Computed properties of In4Al4AsP3Bi4 (Imm2)

This crystal was derived from InAlAsSb (Pmm2; itself made from AlSb by substitution) by replacing Sb by Bi, then replacing 75% of the As by P in an ordered pattern.

We optimised the atoms and lattice with plane-wave PBEsol in VASP, keeping the symmetry. For comparison we relaxed it with the machine-learned potential PET-OMat-S.

Computing times, on virtual CPUs of a shared server
Method | k-points | One run
PBEsol (VASP) | 5×5×5 | 6.7 min on 16 CPUs
PET-OMat-S | n/a | under 1 s on 1 CPU
One run is the wall time to compute the 16-atom cell from scratch, at fixed geometry with those k-points, plus any analysis of its bands, orbitals and charges, which differs between methods.

The formation energy's elemental references include orthorhombic P.

The crystal is orthorhombic (Imm2). Its primitive cell in POSCAR format:
In4Al4AsP3Bi4
1.0
0 0 -8.5201
-4.3534 6.1627 -4.26
4.3534 6.1627 4.26
Al P As In Bi
4 3 1 4 4
Direct
0.9997 0.4835 0.9835
0.0074 0.9863 0.4863
0.5003 0.4835 0.9835
0.4926 0.9863 0.4863
0.25 0.3843 0.8843
0.25 0.8823 0.3823
0.75 0.3838 0.8838
0.75 0.8856 0.3856
0.999 0.0177 0.0157
0.004 0.5122 0.5201
0.496 0.0201 0.0122
0.501 0.5157 0.5177
0.7501 0.864 0.8654
0.7499 0.3654 0.364
0.2512 0.864 0.8654
0.2488 0.3654 0.364

At 0 K, PET-OMat-S finds no imaginary vibration at the zone centre.

Property | PBEsol | PET-OMat-S
Formation energy (eV/atom) | −0.057 | −0.086
Volume per atom (Å³) | 28.57 | 29.90
Bulk modulus (GPa) | n/a | 45

It has no band gap in PBEsol.